Relaxed structures: NbWMoC3

In NbWMoC3, every Mo atom was replaced by Ti, V or Ru. Each began in the structure of NbWMoC3, and the atoms and the lattice relaxed within its symmetry.

NbWMoC3 (Amm2), relaxed in r2SCAN (our DFT code):
{"group": "Amm2", "cell": {"a": 2.839, "b": 2.957, "c": 15.379}, "sites": [["C", "2b", 0.5, 0, 0.1071], ["C", "2b", 0.5, 0, 0.4439], ["C", "2b", 0.5, 0, 0.782], ["Mo", "2a", 0, 0, 0.9988], ["Nb", "2a", 0, 0, 0.6655], ["W", "2a", 0, 0, 0.336]]}

NbWMoC3 (Amm2), relaxed in PBEsol (our DFT code):
{"group": "Amm2", "cell": {"a": 2.83, "b": 2.937, "c": 15.268}, "sites": [["C", "2b", 0.5, 0, 0.107], ["C", "2b", 0.5, 0, 0.4443], ["C", "2b", 0.5, 0, 0.7818], ["Mo", "2a", 0, 0, 0.999], ["Nb", "2a", 0, 0, 0.6655], ["W", "2a", 0, 0, 0.3358]]}

NbWMoC3 (Amm2), relaxed in MS-B86bl (VASP):
{"group": "Amm2", "cell": {"a": 2.844, "b": 2.953, "c": 15.351}, "sites": [["C", "2b", 0.5, 0, 0.1073], ["C", "2b", 0.5, 0, 0.4441], ["C", "2b", 0.5, 0, 0.7817], ["Mo", "2a", 0, 0, 0.9989], ["Nb", "2a", 0, 0, 0.6655], ["W", "2a", 0, 0, 0.3359]]}

NbWMoC3 (Amm2), relaxed in LAK (VASP):
{"group": "Amm2", "cell": {"a": 2.859, "b": 2.98, "c": 15.509}, "sites": [["C", "2b", 0.5, 0, 0.1074], ["C", "2b", 0.5, 0, 0.4437], ["C", "2b", 0.5, 0, 0.7819], ["Mo", "2a", 0, 0, 0.9988], ["Nb", "2a", 0, 0, 0.6654], ["W", "2a", 0, 0, 0.3361]]}

NbWMoC3 (Amm2), relaxed in HSE06 (our DFT code):
{"group": "Amm2", "cell": {"a": 2.824, "b": 2.942, "c": 15.28}, "sites": [["C", "2b", 0.5, 0, 0.107], ["C", "2b", 0.5, 0, 0.4443], ["C", "2b", 0.5, 0, 0.7819], ["Mo", "2a", 0, 0, 0.9989], ["Nb", "2a", 0, 0, 0.665], ["W", "2a", 0, 0, 0.3362]]}

NbWMoC3 (Amm2), relaxed in HISS (our DFT code):
{"group": "Amm2", "cell": {"a": 2.813, "b": 2.932, "c": 15.243}, "sites": [["C", "2b", 0.5, 0, 0.1069], ["C", "2b", 0.5, 0, 0.4442], ["C", "2b", 0.5, 0, 0.782], ["Mo", "2a", 0, 0, 0.9988], ["Nb", "2a", 0, 0, 0.6647], ["W", "2a", 0, 0, 0.3366]]}

NbWTiC3 (Amm2), relaxed in PBEsol (our DFT code):
{"group": "Amm2", "cell": {"a": 2.807, "b": 2.96, "c": 15.48}, "sites": [["C", "2b", 0.5, 0, 0.1103], ["C", "2b", 0.5, 0, 0.4413], ["C", "2b", 0.5, 0, 0.7813], ["Nb", "2a", 0, 0, 0.6674], ["Ti", "2a", 0, 0, 0.9966], ["W", "2a", 0, 0, 0.3364]]}

NbWTiC3 (Amm2), relaxed in MS-B86bl (VASP):
{"group": "Amm2", "cell": {"a": 2.823, "b": 2.984, "c": 15.601}, "sites": [["C", "2b", 0.5, 0, 0.111], ["C", "2b", 0.5, 0, 0.4413], ["C", "2b", 0.5, 0, 0.7812], ["Nb", "2a", 0, 0, 0.6681], ["Ti", "2a", 0, 0, 0.9956], ["W", "2a", 0, 0, 0.3362]]}

NbWTiC3 (Amm2), relaxed in LAK (VASP):
{"group": "Amm2", "cell": {"a": 2.834, "b": 3.01, "c": 15.746}, "sites": [["C", "2b", 0.5, 0, 0.1111], ["C", "2b", 0.5, 0, 0.4417], ["C", "2b", 0.5, 0, 0.7811], ["Nb", "2a", 0, 0, 0.668], ["Ti", "2a", 0, 0, 0.9948], ["W", "2a", 0, 0, 0.3366]]}

NbWTiC3 (Amm2), relaxed in HSE06 (our DFT code):
{"group": "Amm2", "cell": {"a": 2.803, "b": 2.973, "c": 15.542}, "sites": [["C", "2b", 0.5, 0, 0.1118], ["C", "2b", 0.5, 0, 0.442], ["C", "2b", 0.5, 0, 0.7812], ["Nb", "2a", 0, 0, 0.6679], ["Ti", "2a", 0, 0, 0.9938], ["W", "2a", 0, 0, 0.3367]]}

NbWTiC3 (Amm2), relaxed in HISS (our DFT code):
{"group": "Amm2", "cell": {"a": 2.791, "b": 2.968, "c": 15.524}, "sites": [["C", "2b", 0.5, 0, 0.1126], ["C", "2b", 0.5, 0, 0.442], ["C", "2b", 0.5, 0, 0.7812], ["Nb", "2a", 0, 0, 0.668], ["Ti", "2a", 0, 0, 0.9923], ["W", "2a", 0, 0, 0.3372]]}

NbWVC3 (Amm2), relaxed in PBEsol (our DFT code):
{"group": "Amm2", "cell": {"a": 2.792, "b": 2.913, "c": 15.105}, "sites": [["C", "2b", 0.5, 0, 0.1036], ["C", "2b", 0.5, 0, 0.4473], ["C", "2b", 0.5, 0, 0.7821], ["Nb", "2a", 0, 0, 0.6643], ["V", "2a", 0, 0, 0.9977], ["W", "2a", 0, 0, 0.3383]]}

NbWVC3 (Amm2), relaxed in MS-B86bl (VASP):
{"group": "Amm2", "cell": {"a": 2.807, "b": 2.93, "c": 15.214}, "sites": [["C", "2b", 0.5, 0, 0.1042], ["C", "2b", 0.5, 0, 0.4471], ["C", "2b", 0.5, 0, 0.782], ["Nb", "2a", 0, 0, 0.6648], ["V", "2a", 0, 0, 0.9972], ["W", "2a", 0, 0, 0.3382]]}

NbWVC3 (Amm2), relaxed in LAK (VASP):
{"group": "Amm2", "cell": {"a": 2.816, "b": 2.957, "c": 15.38}, "sites": [["C", "2b", 0.5, 0, 0.1042], ["C", "2b", 0.5, 0, 0.4469], ["C", "2b", 0.5, 0, 0.7821], ["Nb", "2a", 0, 0, 0.6653], ["V", "2a", 0, 0, 0.9965], ["W", "2a", 0, 0, 0.3383]]}

NbWVC3 (Amm2), relaxed in HSE06 (our DFT code):
{"group": "Amm2", "cell": {"a": 2.78, "b": 2.913, "c": 15.187}, "sites": [["C", "2b", 0.5, 0, 0.1029], ["C", "2b", 0.5, 0, 0.4476], ["C", "2b", 0.5, 0, 0.7819], ["Nb", "2a", 0, 0, 0.666], ["V", "2a", 0, 0, 0.9967], ["W", "2a", 0, 0, 0.3383]]}

NbWVC3 (Amm2), relaxed in HISS (our DFT code):
{"group": "Amm2", "cell": {"a": 2.768, "b": 2.905, "c": 15.152}, "sites": [["C", "2b", 0.5, 0, 0.1023], ["C", "2b", 0.5, 0, 0.448], ["C", "2b", 0.5, 0, 0.782], ["Nb", "2a", 0, 0, 0.6669], ["V", "2a", 0, 0, 0.9961], ["W", "2a", 0, 0, 0.3381]]}

NbWRuC3 (Amm2), relaxed in PBEsol (our DFT code):
{"group": "Amm2", "cell": {"a": 2.819, "b": 2.902, "c": 15.134}, "sites": [["C", "2b", 0.5, 0, 0.1071], ["C", "2b", 0.5, 0, 0.4457], ["C", "2b", 0.5, 0, 0.7808], ["Nb", "2a", 0, 0, 0.664], ["Ru", "2a", 0, 0, 0.999], ["W", "2a", 0, 0, 0.3368]]}

NbWRuC3 (Amm2), relaxed in MS-B86bl (VASP):
{"group": "Amm2", "cell": {"a": 2.834, "b": 2.915, "c": 15.217}, "sites": [["C", "2b", 0.5, 0, 0.1078], ["C", "2b", 0.5, 0, 0.4455], ["C", "2b", 0.5, 0, 0.7805], ["Nb", "2a", 0, 0, 0.664], ["Ru", "2a", 0, 0, 0.9988], ["W", "2a", 0, 0, 0.3367]]}

NbWRuC3 (Amm2), relaxed in LAK (VASP):
{"group": "Amm2", "cell": {"a": 2.853, "b": 2.943, "c": 15.363}, "sites": [["C", "2b", 0.5, 0, 0.1082], ["C", "2b", 0.5, 0, 0.4451], ["C", "2b", 0.5, 0, 0.7809], ["Nb", "2a", 0, 0, 0.6641], ["Ru", "2a", 0, 0, 0.9985], ["W", "2a", 0, 0, 0.3365]]}

NbWRuC3 (Amm2), relaxed in HSE06 (our DFT code):
{"group": "Amm2", "cell": {"a": 2.814, "b": 2.895, "c": 15.164}, "sites": [["C", "2b", 0.5, 0, 0.1069], ["C", "2b", 0.5, 0, 0.446], ["C", "2b", 0.5, 0, 0.7806], ["Nb", "2a", 0, 0, 0.664], ["Ru", "2a", 0, 0, 0.9992], ["W", "2a", 0, 0, 0.3367]]}

NbWRuC3 (Amm2), relaxed in HISS (our DFT code):
{"group": "Amm2", "cell": {"a": 2.804, "b": 2.882, "c": 15.116}, "sites": [["C", "2b", 0.5, 0, 0.1068], ["C", "2b", 0.5, 0, 0.4462], ["C", "2b", 0.5, 0, 0.7807], ["Nb", "2a", 0, 0, 0.6641], ["Ru", "2a", 0, 0, 0.999], ["W", "2a", 0, 0, 0.3365]]}
